Trigonal NiZnGaBi from first principles

The starting structure is that of SnCu (P6_3/mmc), with Sn replaced by equal parts of Ga and Bi and Cu replaced by equal parts of Ni and Zn in one ordered arrangement.

The geometry is from LDA (GPAW, 600 eV cutoff) under symmetry constraints. Values from the machine-learned potential SevenNet-l3i5 follow a separate relaxation.

Computing times, on virtual CPUs of a shared server
Method | k-points | One run
LDA (GPAW) | 10×10×7 | 7.3 min on 2 CPUs
SevenNet-l3i5 | n/a | under 1 s on 1 CPU
One run is the wall time to compute the 4-atom cell from scratch, at fixed geometry with those k-points, plus any analysis of its bands, orbitals and charges, which differs between methods.

The density of states is a broadened average over interpolated bands, and can be 20% or more from the value at the Fermi level itself. The properties listed below are for a state with no moment on Ni. The Fermi velocity is from interpolated bands, which at times puts it 10 to 20% too low.

Formation energy (eV/atom): LDA gives −0.082, SevenNet-l3i5 gives −0.088
Volume per atom (Å³): LDA gives 17.67, SevenNet-l3i5 gives 19.63
Bulk modulus (GPa): SevenNet-l3i5 gives 58
Density of states at E_F (states/eV per atom): LDA gives 0.37
Highest phonon at Γ (cm⁻¹): LDA gives 258, SevenNet-l3i5 gives 218
Mean Fermi velocity (10⁵ m/s): LDA gives 8.2

It has no band gap in LDA.

At 0 K, LDA finds no imaginary vibration at the zone centre.

{"space_group": "P3m1 (No. 156)", "abc_angstrom": [4.058, 4.058, 4.955], "angles": [90, 90, 120], "sites": [["Ni", "1a", 0, 0, 0.0204], ["Zn", "1a", 0, 0, 0.4877], ["Ga", "1b", 0.3333, 0.6667, 0.1993], ["Bi", "1c", 0.6667, 0.3333, 0.7926]]}